Relaxed structures: TiSn3S6Se2

One point defect at a time was put into TiSn3S6Se2: S vacancy (site 1 of 3); Sn-on-Se antisite; S-on-Sn antisite (next to 4 S and 2 Se). The perfect cell has 24 atoms. Its lattice was held, and the atoms relaxed.

TiSn3S6Se2 (C2), relaxed in r2SCAN+rVV10:
{"group": "C2", "cell": {"a": 12.539, "b": 7.341, "c": 7.339, "beta": 124.24}, "sites": [["S", "4c", 0.004, 0.3823, 0.7561], ["S", "4c", 0.2361, 0.6235, 0.232], ["S", "4c", 0.2479, 0.6273, 0.7536], ["Se", "4c", 0.0117, 0.8762, 0.2451], ["Sn", "2b", 0, 0.6338, 0.5], ["Sn", "4c", 0.2439, 0.8781, 0.9963], ["Ti", "2a", 0, 0.5916, 0]]}

A neutral S vacancy (site 1 of 3) in TiSn3S6Se2 (C2), 24-atom cell, relaxed in r2SCAN:
23
Lattice="0 7.3966 0 -6.4828 -3.6983 0.035 4.2563 0 11.8892" pbc="T T T"
Se -1.126 0.833 1.291
S -4.561 -1.049 1.539
S -1.143 4.381 1.517
S -4.554 2.407 1.56
Sn -2.388 2.618 2.739
Sn -5.428 -3.032 2.78
Sn 0.959 4.426 3.415
S -3.313 4.589 4.303
S 0.15 -0.618 4.653
Se -3.013 1.144 4.75
Ti -4.227 3.16 5.942
Se 1.089 4.713 7.156
S -2.171 -0.851 7.51
S 1.156 0.938 7.493
S -2.325 2.913 7.482
Sn -0.024 -0.948 8.879
Sn 3.169 4.642 8.86
Sn 3.212 0.961 9.009
S -1.171 0.873 10.443
S 2.085 6.429 10.352
S 2.282 2.818 10.456
Se -1.102 -2.736 10.551
Ti -2.135 -0.675 11.921

A neutral S vacancy (site 1 of 3) in TiSn3S6Se2 (C2), 24-atom cell, relaxed in PBEsol:
23
Lattice="0 7.3309 0 -6.4467 -3.6654 0.0386 4.2252 0 11.7254" pbc="T T T"
Se -1.118 0.828 1.184
S -4.524 -1.031 1.521
S -4.539 2.356 1.513
S -1.121 4.365 1.515
Sn -5.423 -3.021 2.74
Sn -2.372 2.571 2.704
Sn 0.959 4.375 3.377
S -3.301 4.549 4.25
S 0.119 -0.638 4.621
Se -3.004 1.115 4.743
Ti -4.218 3.152 5.865
Se 1.078 4.656 6.996
S -2.173 -0.857 7.372
S 1.139 0.953 7.388
S -2.312 2.896 7.367
Sn -0.028 -0.943 8.747
Sn -3.3 0.936 8.768
Sn 3.191 0.951 8.908
S -1.151 0.895 10.295
S 2.063 6.363 10.252
S 2.26 2.808 10.354
Se -1.086 -2.711 10.456
Ti -2.115 -0.63 11.76

A neutral S vacancy (site 1 of 3) in TiSn3S6Se2 (C2), 24-atom cell, relaxed in r2SCAN+rVV10:
23
Lattice="0 7.3415 0 -6.4329 -3.6707 0.0317 4.2292 0 11.8045" pbc="T T T"
Se -1.123 0.82 1.265
S -4.497 -1.032 1.519
S -4.522 2.384 1.54
S -1.135 4.379 1.5
Sn -2.363 2.607 2.719
Sn -5.387 -3.001 2.758
Sn 0.943 4.377 3.408
S -3.276 4.575 4.285
S 0.128 -0.618 4.624
Se -2.979 1.117 4.718
Ti -4.197 3.132 5.899
Se 1.073 4.655 7.092
S -2.154 -0.855 7.433
S 1.139 0.947 7.436
S -2.284 2.889 7.42
Sn -0.021 -0.942 8.811
Sn 3.15 4.605 8.792
Sn 3.191 0.951 8.95
S 2.072 6.378 10.296
S -1.144 0.887 10.363
S 2.251 2.799 10.391
Se -1.076 -2.733 10.483
Ti -2.107 -0.666 11.833

A neutral Sn-on-Se antisite in TiSn3S6Se2 (C2), 24-atom cell, relaxed in r2SCAN:
24
Lattice="0 7.3966 0 -6.4828 -3.6983 0.035 4.2563 0 11.8892" pbc="T T T"
Sn -2.289 0.59 0.727
S -4.346 -0.911 1.41
S -3.977 2.592 1.497
S -0.858 4.444 1.502
Sn 0.733 0.794 2.968
Sn -5.253 0.839 3.114
Sn -2.245 3.121 3.272
S -3.585 -2.675 4.539
S -0.075 2.786 4.509
S 0.105 6.297 4.62
Se -3.106 1.011 4.678
Ti 2.047 6.615 5.96
Se 1.024 4.584 7.349
S -2.341 2.824 7.387
S -2.124 -0.942 7.47
S 1.144 0.848 7.465
Sn -3.23 0.902 8.807
Sn 0.005 -0.942 8.924
Sn -3.184 -2.781 8.982
S -1.048 1.024 10.389
S 2.142 6.48 10.454
S 2.419 2.744 10.605
Se -1.085 -2.714 10.694
Ti -1.945 -0.545 11.748

A neutral Sn-on-Se antisite in TiSn3S6Se2 (C2), 24-atom cell, relaxed in PBEsol:
24
Lattice="0 7.3309 0 -6.4467 -3.6654 0.0386 4.2252 0 11.7254" pbc="T T T"
Sn -2.268 0.653 0.709
S -4.323 -0.931 1.383
S -4.02 2.601 1.447
S -0.864 4.425 1.46
Sn 0.719 0.801 2.91
Sn -5.215 0.83 3.075
Sn -2.233 3.099 3.227
S -3.582 -2.619 4.494
S -0.059 2.771 4.496
Se -3.071 1 4.647
S 0.073 6.244 4.574
Ti 2.018 6.583 5.862
S -2.317 2.787 7.245
Se 1.006 4.52 7.202
S -2.115 -0.96 7.333
S 1.139 0.852 7.36
Sn -3.213 0.881 8.667
Sn 0.007 -0.954 8.817
Sn -3.152 -2.783 8.87
S -1.033 1.03 10.26
S 2.154 6.384 10.345
S 2.382 2.696 10.485
Se -1.084 -2.72 10.604
Ti -1.943 -0.535 11.598

A neutral Sn-on-Se antisite in TiSn3S6Se2 (C2), 24-atom cell, relaxed in r2SCAN+rVV10:
24
Lattice="0 7.3415 0 -6.4329 -3.6707 0.0317 4.2292 0 11.8045" pbc="T T T"
Sn -2.253 0.606 0.724
S -4.3 -0.918 1.406
S -3.972 2.592 1.472
S -0.858 4.449 1.483
Sn 0.697 0.793 2.93
Sn -5.212 0.837 3.092
Sn -2.229 3.122 3.243
S -3.57 -2.629 4.511
S -0.074 2.774 4.497
Se -3.063 0.994 4.634
S 0.079 6.256 4.593
Ti 2.034 6.565 5.913
S -2.293 2.802 7.318
Se 1.02 4.521 7.286
S -2.098 -0.949 7.394
S 1.128 0.85 7.412
Sn -3.188 0.892 8.733
Sn -3.155 -2.768 8.914
Sn 0.015 -0.953 8.865
S -1.014 1.019 10.322
S 2.15 6.404 10.393
S 2.386 2.721 10.532
Se -1.07 -2.724 10.63
Ti -1.924 -0.547 11.67

A neutral S-on-Sn antisite (next to 4 S and 2 Se) in TiSn3S6Se2 (C2), 24-atom cell, relaxed in r2SCAN:
24
Lattice="0 7.3966 0 -6.4828 -3.6983 0.035 4.2563 0 11.8892" pbc="T T T"
S -0.944 4.71 1.32
Se -1.239 1.015 1.398
S -4.557 -0.994 1.496
S -4.217 2.623 1.638
S -2.465 2.38 2.804
Sn 0.891 4.489 3.017
Sn 1.045 0.98 3.126
Se -3.188 1.014 4.475
S -0.008 2.749 4.496
S 0.167 6.46 4.504
S -3.35 -2.786 4.599
Ti -4.24 3.074 5.985
Se 1.073 4.626 7.265
S -2.316 2.794 7.415
S -2.211 -0.931 7.51
S 1.081 0.849 7.459
Sn -0.033 -0.978 8.922
Sn -3.303 0.923 8.904
Sn -3.27 -2.775 8.989
S -1.13 0.847 10.387
S 2.129 6.463 10.351
S 2.251 2.818 10.451
Se -1.172 -2.77 10.6
Ti 4.204 3.102 11.873

A neutral S-on-Sn antisite (next to 4 S and 2 Se) in TiSn3S6Se2 (C2), 24-atom cell, relaxed in PBEsol:
24
Lattice="0 7.3309 0 -6.4467 -3.6654 0.0386 4.2252 0 11.7254" pbc="T T T"
Se -1.238 1.035 1.348
S -4.517 -0.967 1.428
S -1.002 4.651 1.351
S -4.185 2.619 1.606
S -2.348 2.436 2.856
Sn 1.05 0.9 2.996
Sn 0.939 4.456 2.971
S -0.06 2.667 4.393
S -3.298 -2.771 4.499
Se -3.142 1.019 4.484
S 0.162 6.382 4.48
Ti -4.232 3.061 5.904
Se 1.06 4.569 7.119
S 1.046 0.855 7.336
S -2.299 2.772 7.302
S -2.211 -0.929 7.377
Sn 3.15 4.577 8.749
Sn -0.05 -0.985 8.805
Sn 3.179 0.911 8.832
S 2.097 6.403 10.246
S -1.132 0.859 10.265
S 2.203 2.791 10.327
Se -1.188 -2.755 10.508
Ti 4.153 3.094 11.719

A neutral S-on-Sn antisite (next to 4 S and 2 Se) in TiSn3S6Se2 (C2), 24-atom cell, relaxed in r2SCAN+rVV10:
24
Lattice="0 7.3415 0 -6.4329 -3.6707 0.0317 4.2292 0 11.8045" pbc="T T T"
S -0.978 4.678 1.323
Se -1.225 0.99 1.372
S -4.499 -0.966 1.472
S -4.187 2.613 1.611
S -2.422 2.364 2.797
Sn 0.874 4.462 3.002
Sn 1.058 0.957 3.08
Se -3.161 0.986 4.456
S -0.022 2.705 4.467
S 0.147 6.416 4.486
S -3.287 -2.761 4.552
Ti -4.201 3.049 5.934
Se 1.066 4.575 7.204
S -2.186 -0.922 7.435
S 1.065 0.859 7.393
S -2.271 2.777 7.356
Sn -3.269 0.921 8.84
Sn -3.246 -2.749 8.921
Sn -0.029 -0.973 8.856
S -1.109 0.86 10.321
S 2.111 6.418 10.296
S 2.214 2.8 10.38
Se -1.155 -2.763 10.535
Ti 4.172 3.08 11.795
